Relaxed structures: TaC

In TaC, a fraction x of the Ta atoms was replaced by Mo. Every composition used one cell of 8 atoms with 4 of these sites, and the atoms and the lattice relaxed.

TaC (Fm-3m), relaxed in LAK (VASP):
{"group": "Fm-3m", "cell": {"a": 4.493}, "sites": [["C", "4b", 0, 0, 0.5], ["Ta", "4a", 0, 0, 0]]}

TaC (Fm-3m), relaxed in MS-B86bl (VASP):
{"group": "Fm-3m", "cell": {"a": 4.46}, "sites": [["C", "4b", 0, 0, 0.5], ["Ta", "4a", 0, 0, 0]]}

Ta3MoC4 (Pm-3m), relaxed in r2SCAN (VASP):
{"group": "Pm-3m", "cell": {"a": 4.444}, "sites": [["C", "1b", 0.5, 0.5, 0.5], ["C", "3d", 0, 0, 0.5], ["Mo", "1a", 0, 0, 0], ["Ta", "3c", 0, 0.5, 0.5]]}

Ta3MoC4 (Pm-3m), relaxed in PBEsol (Quantum ESPRESSO):
{"group": "Pm-3m", "cell": {"a": 4.413}, "sites": [["C", "1b", 0.5, 0.5, 0.5], ["C", "3d", 0, 0, 0.5], ["Mo", "1a", 0, 0, 0], ["Ta", "3c", 0, 0.5, 0.5]]}

Ta3MoC4 (Pm-3m), relaxed in LDA (VASP):
{"group": "Pm-3m", "cell": {"a": 4.399}, "sites": [["C", "1b", 0.5, 0.5, 0.5], ["C", "3d", 0, 0, 0.5], ["Mo", "1a", 0, 0, 0], ["Ta", "3c", 0, 0.5, 0.5]]}

Ta3MoC4 (Pm-3m), relaxed in MS-B86bl (VASP):
{"group": "Pm-3m", "cell": {"a": 4.435}, "sites": [["C", "1b", 0.5, 0.5, 0.5], ["C", "3d", 0, 0, 0.5], ["Mo", "1a", 0, 0, 0], ["Ta", "3c", 0, 0.5, 0.5]]}

TaMoC2 (P4/mmm), relaxed in r2SCAN (VASP):
{"group": "P4/mmm", "cell": {"a": 3.121, "c": 4.429}, "sites": [["C", "1b", 0, 0, 0.5], ["C", "1c", 0.5, 0.5, 0], ["Mo", "1a", 0, 0, 0], ["Ta", "1d", 0.5, 0.5, 0.5]]}

TaMoC2 (P4/mmm), relaxed in LDA (VASP):
{"group": "P4/mmm", "cell": {"a": 3.09, "c": 4.376}, "sites": [["C", "1b", 0, 0, 0.5], ["C", "1c", 0.5, 0.5, 0], ["Mo", "1a", 0, 0, 0], ["Ta", "1d", 0.5, 0.5, 0.5]]}

TaMoC2 (P4/mmm), relaxed in LAK (VASP):
{"group": "P4/mmm", "cell": {"a": 3.14, "c": 4.459}, "sites": [["C", "1b", 0, 0, 0.5], ["C", "1c", 0.5, 0.5, 0], ["Mo", "1a", 0, 0, 0], ["Ta", "1d", 0.5, 0.5, 0.5]]}

TaMoC2 (P4/mmm), relaxed in MS-B86bl (VASP):
{"group": "P4/mmm", "cell": {"a": 3.115, "c": 4.419}, "sites": [["C", "1b", 0, 0, 0.5], ["C", "1c", 0.5, 0.5, 0], ["Mo", "1a", 0, 0, 0], ["Ta", "1d", 0.5, 0.5, 0.5]]}

TaMo3C4 (Pm-3m), unstable to distortion according to a learned potential, relaxed in r2SCAN (VASP):
{"group": "Pm-3m", "cell": {"a": 4.393}, "sites": [["C", "1a", 0, 0, 0], ["C", "3c", 0, 0.5, 0.5], ["Mo", "3d", 0, 0, 0.5], ["Ta", "1b", 0.5, 0.5, 0.5]]}

TaMo3C4 (Pm-3m), unstable to distortion according to a learned potential, relaxed in LDA (VASP):
{"group": "Pm-3m", "cell": {"a": 4.345}, "sites": [["C", "1a", 0, 0, 0], ["C", "3c", 0, 0.5, 0.5], ["Mo", "3d", 0, 0, 0.5], ["Ta", "1b", 0.5, 0.5, 0.5]]}

TaMo3C4 (Pm-3m), unstable to distortion according to a learned potential, relaxed in MS-B86bl (VASP):
{"group": "Pm-3m", "cell": {"a": 4.384}, "sites": [["C", "1a", 0, 0, 0], ["C", "3c", 0, 0.5, 0.5], ["Mo", "3d", 0, 0, 0.5], ["Ta", "1b", 0.5, 0.5, 0.5]]}

MoC (Fm-3m), relaxed in LAK (VASP):
{"group": "Fm-3m", "cell": {"a": 4.394}, "sites": [["C", "4b", 0, 0, 0.5], ["Mo", "4a", 0, 0, 0]]}

MoC (Fm-3m), relaxed in MS-B86bl (VASP):
{"group": "Fm-3m", "cell": {"a": 4.357}, "sites": [["C", "4b", 0, 0, 0.5], ["Mo", "4a", 0, 0, 0]]}
